Trigonal As3Al3N4Sb2 from first principles

This crystal was built from In3Al3N4P2 (P3m1; itself made from InN by substitution) by replacing P by Sb, then replacing In by As.

How was it computed?
The geometry is from rev-vdW-DF2 (VASP, 520 eV cutoff) under symmetry constraints.

Computing times, on virtual CPUs of a shared server
Method | k-points | One run
rev-vdW-DF2 (VASP) | 12×12×2 | 4.8 min on 12 CPUs
r2SCAN (VASP) | 12×12×2 | 33 min on 6 CPUs
One run is the wall time to compute the 12-atom cell from scratch, at fixed geometry with those k-points, plus any analysis of its bands, orbitals and charges, which differs between methods.

A machine-learned potential finds that this structure, once disturbed, distorts and gains at least 84 meV per atom. The density of states is a broadened average over interpolated bands, and can be 20% or more from the value at the Fermi level itself.

Where are the atoms?
The crystal is trigonal (P3m1). Its primitive cell in POSCAR format:
As3Al3N4Sb2
1.0
3.1387 0 0
-1.5693 2.7182 0
0 0 22.9108
N Al Sb As
4 3 2 3
Direct
0 0 0.1876
0.3333 0.6667 0.2953
0.6667 0.3333 0.4578
0 0 0.5657
0.3333 0.6667 0.2127
0 0 0.4766
0.3333 0.6667 0.5865
0.3333 0.6667 0.7116
0.6667 0.3333 0.9656
0 0 0.1003
0.6667 0.3333 0.3418
0.6667 0.3333 0.8485

What does the calculation predict?
Method | Formation energy (eV/atom) | Volume per atom (Å³) | Density of states within 0.4 eV of E_F (states/eV per atom)
rev-vdW-DF2 | −0.396 | 16.29 | 0.37

It has no band gap in rev-vdW-DF2, and the states at the Fermi level are mainly As p, Sb p and N p.